Relaxed structures: Hf2ZrAl

In Hf2ZrAl, one Al atom in 8 was replaced by Si or Pb. All runs used one cell of 32 atoms, in which the atoms and the lattice relaxed.

Hf2ZrAl (P4/mmm), relaxed in PBEsol:
{"group": "P4/mmm", "cell": {"a": 4.297, "c": 4.305}, "sites": [["Al", "1c", 0.5, 0.5, 0], ["Hf", "2e", 0, 0.5, 0.5], ["Zr", "1a", 0, 0, 0]]}

Hf2ZrAl (P4/mmm), relaxed in r2SCAN+SOC:
{"group": "P4/mmm", "cell": {"a": 4.341, "c": 4.33}, "sites": [["Al", "1c", 0.5, 0.5, 0], ["Hf", "2e", 0, 0.5, 0.5], ["Zr", "1a", 0, 0, 0]]}

Si substituting for Al in Hf2ZrAl (P4/mmm), 1 in 8, relaxed in r2SCAN:
{"group": "I4/mmm", "cell": {"a": 12.249, "c": 8.659}, "sites": [["Al", "2b", 0, 0, 0.5], ["Al", "4c", 0, 0.5, 0], ["Al", "8h", 0.249, 0.249, 0.5], ["Hf", "16k", 0.1253, 0.3747, 0.25], ["Hf", "16m", 0.124, 0.124, 0.2474], ["Si", "2a", 0, 0, 0], ["Zr", "8i", 0, 0.2479, 0], ["Zr", "8j", 0, 0.2496, 0.5]]}

Si substituting for Al in Hf2ZrAl (P4/mmm), 1 in 8, relaxed in PBEsol:
{"group": "I4/mmm", "cell": {"a": 12.131, "c": 8.588}, "sites": [["Al", "2b", 0, 0, 0.5], ["Al", "4c", 0, 0.5, 0], ["Al", "8h", 0.2489, 0.2489, 0.5], ["Hf", "16k", 0.1253, 0.3747, 0.25], ["Hf", "16m", 0.1239, 0.1239, 0.2472], ["Si", "2a", 0, 0, 0], ["Zr", "8i", 0, 0.2478, 0], ["Zr", "8j", 0, 0.2497, 0.5]]}

Si substituting for Al in Hf2ZrAl (P4/mmm), 1 in 8, relaxed in r2SCAN+SOC:
{"group": "I4/mmm", "cell": {"a": 12.256, "c": 8.633}, "sites": [["Al", "2b", 0, 0, 0.5], ["Al", "4c", 0, 0.5, 0], ["Al", "8h", 0.249, 0.249, 0.5], ["Hf", "16k", 0.1253, 0.3747, 0.25], ["Hf", "16m", 0.1239, 0.1239, 0.2474], ["Si", "2a", 0, 0, 0], ["Zr", "8i", 0, 0.248, 0], ["Zr", "8j", 0, 0.2496, 0.5]]}

Pb substituting for Al in Hf2ZrAl (P4/mmm), 1 in 8, relaxed in r2SCAN:
{"group": "I4/mmm", "cell": {"a": 12.32, "c": 8.719}, "sites": [["Al", "2b", 0, 0, 0.5], ["Al", "4c", 0, 0.5, 0], ["Al", "8h", 0.2497, 0.2497, 0], ["Hf", "16k", 0.1248, 0.3752, 0.25], ["Hf", "16m", 0.1271, 0.1271, 0.2546], ["Pb", "2a", 0, 0, 0], ["Zr", "8i", 0, 0.2542, 0], ["Zr", "8j", 0, 0.25, 0.5]]}

Pb substituting for Al in Hf2ZrAl (P4/mmm), 1 in 8, relaxed in PBEsol:
{"group": "I4/mmm", "cell": {"a": 12.2, "c": 8.644}, "sites": [["Al", "2b", 0, 0, 0.5], ["Al", "4c", 0, 0.5, 0], ["Al", "8h", 0.2497, 0.2497, 0], ["Hf", "16k", 0.1248, 0.3752, 0.25], ["Hf", "16m", 0.127, 0.127, 0.2544], ["Pb", "2a", 0, 0, 0], ["Zr", "8i", 0, 0.254, 0], ["Zr", "8j", 0, 0.2501, 0.5]]}

Pb substituting for Al in Hf2ZrAl (P4/mmm), 1 in 8, relaxed in r2SCAN+SOC:
{"group": "I4/mmm", "cell": {"a": 12.326, "c": 8.688}, "sites": [["Al", "2b", 0, 0, 0.5], ["Al", "4c", 0, 0.5, 0], ["Al", "8h", 0.2498, 0.2498, 0], ["Hf", "16k", 0.1247, 0.3753, 0.25], ["Hf", "16m", 0.127, 0.127, 0.2544], ["Pb", "2a", 0, 0, 0], ["Zr", "8i", 0, 0.254, 0], ["Zr", "8j", 0, 0.2497, 0.5]]}
